Monoclinic KNa2TlBr3Cl from first principles

This crystal was modelled from KNa2TlCl4 (P2/m) by replacing 75% of the Cl by Br in an ordered pattern.

We optimised the atoms and lattice with plane-wave HSE06 in our DFT code, keeping the symmetry. We then ran SCAN (VASP) on the result. For comparison we relaxed it with r2SCAN (our DFT code) and the machine-learned potential PET-OMat-S+D3(BJ).

Computing times, on virtual CPUs of a shared AMD EPYC server
Method | k-points | One run
HSE06 (our DFT code) | 4×6×3 | 1.9 min on 2 CPUs
r2SCAN (our DFT code) | 4×6×3 | 74 s on 1 CPU
SCAN (VASP) | 4×6×3 | not given
TASK (VASP) | 4×6×3 | not given
HSE03 (our DFT code) | 2×4×2 | 65 s on 1 CPU
HSE06+BSE (VASP) | 4×6×3 | not given
PET-OMat-S+D3(BJ) | n/a | under 1 s on 1 CPU
One run is the wall time to compute the 8-atom cell from scratch, at fixed geometry with those k-points, plus any analysis of its bands, orbitals and charges, which differs between methods. Semilocal runs correct the energies, forces and stresses of HSE03 (our DFT code) for a coarse k-mesh, and a single run's time leaves them out. The time of a method with +BSE in its name includes its semilocal bands and screening, but not the run whose gap it borrows.

Spin-orbit coupling is left out of the properties listed below, though the crystal holds Tl. The formation energy's elemental references include the Br2 molecule.

The crystal is monoclinic, Pm (No. 6), with a = 7.636 Å, b = 4.403 Å, c = 7.802 Å, β = 109.0°. Its sites are Na 1b (0.011, 1/2, 0.510), 1a (0.491, 0, 0.507); Cl 1a (0.232, 0, 0.714); Br 1a (0.761, 0, 0.275), 1b (0.257, 1/2, 0.281), 1b (0.743, 1/2, 0.721); K 1a (0.007, 0, 0.994); Tl 1b (0.497, 1/2, 0.997). K has 5 Br at 3.26 to 3.32 and 1 Cl at 3.19 Å; Tl has 4 Br at 3.28 to 3.30 and 2 Cl at 3.30 Å.

Property | HSE06 | r2SCAN | PET-OMat-S+D3(BJ) | SCAN
Band gap (eV) | 4.44 | 3.88 | n/a | 3.88
Formation energy (eV/atom) | −1.621 | −1.755 | −1.716 | n/a
Volume per atom (Å³) | 31.01 | 30.17 | 29.58 | n/a
Bulk modulus (GPa) | n/a | n/a | 20 | n/a
Harmonic-mean electron mass (m_e) | n/a | 0.719 | n/a | 0.752
Harmonic-mean hole mass (m_e) | n/a | 1.53 | n/a | 1.69

In HSE06 the gap is indirect. Excitons were added by the Bethe-Salpeter equation (HSE06+BSE, in VASP), on PBEsol bands moved rigidly to the gap of HSE06. In tests, such excitons' binding energies lay up to 35% above those of published calculations. The ions are held still. In a polar crystal their screening weakens the real binding, at times severalfold if it is well under 1 eV. The equation's k-mesh and limited bands can put its refractive index 5% off, or 10% near the absorption edge. HSE06's gap is often 1 to 3 eV too narrow in a wide-gap crystal, and about 1 eV in a thin film, which puts the excitons too low by as much, and an index up to 15% too high. In HSE06+BSE, the lowest direct exciton's binding energy is 0.77 eV, the lowest bright exciton's energy is 3.83 eV and the mean refractive index at 589 nm is 2.07. The binding energy counts from the smallest direct gap, and that exciton is bright.

At 0 K, HSE06 finds no imaginary vibration at the zone centre. Its HSE06 energy of mixing from KNa2TlCl4 and KNa2TlBr4 in the P2/m structure is +4 meV/atom.